Monoclinic YInSc4Al2N8 from first principles

YInSc4Al2N8 was derived from InGa2AlN4 (Cmm2; itself made from GaAlN2 by substitution) by replacing 50% of the In by Y in an ordered pattern, then replacing Ga by Sc.

Method
PBE: plane-wave DFT (VASP), gave the structure
PET-MAD-S 1.6: machine-learned potential, relaxed for itself

Computing times, on virtual CPUs of a shared server
Method | k-points | One run
PBE (VASP) | 5×5×6 | 3.4 min on 6 CPUs
PET-MAD-S 1.6 | n/a | under 1 s on 1 CPU
One run is the wall time to compute the 16-atom cell from scratch, at fixed geometry with those k-points, plus any analysis of its bands, orbitals and charges, which differs between methods.

Properties
Property | PBE | PET-MAD-S 1.6
Band gap (eV) | 2.17 | n/a
Formation energy (eV/atom) | −1.259 | −1.513
Volume per atom (Å³) | 14.12 | 13.92
Bulk modulus (GPa) | n/a | 147
Harmonic-mean electron mass (m_e) | 0.356 | n/a
Harmonic-mean hole mass (m_e) | 2.52 | n/a

In PBE the gap is indirect; the valence edge is mainly N p.

Stability
At 0 K, PET-MAD-S 1.6 finds no imaginary vibration in a supercell of 32 atoms.

Structure
The crystal is monoclinic (Cm). Its primitive cell in fractional coordinates:
a, b, c = 7.603, 7.603, 4.856 Å; α, β, γ = 90.21°, 89.79°, 126.41°
N 0.2343 0.7657 0.7368
N 0.8989 0.6483 0.2475
N 0.7662 0.2338 0.7538
N 0.3517 0.1011 0.2475
N 0.497 0.503 0.7885
N 0.1009 0.3517 0.2629
N 0.0012 0.9988 0.71
N 0.6483 0.8991 0.2629
Al 0.1214 0.8786 0.4884
Al 0.8794 0.1206 0.504
Sc 0.0056 0.5019 0.9981
Sc 0.4981 0.9944 0.9981
Sc 0.2345 0.2364 0.0003
Sc 0.7636 0.7655 0.0003
Y 0.6276 0.3724 0.5013
In 0.3714 0.6286 0.4997

Y has 4 N at 2.24 to 2.25 Å; Sc has 4 N at 2.09 to 2.14 Å; Al has 4 N at 1.94 to 1.95 Å.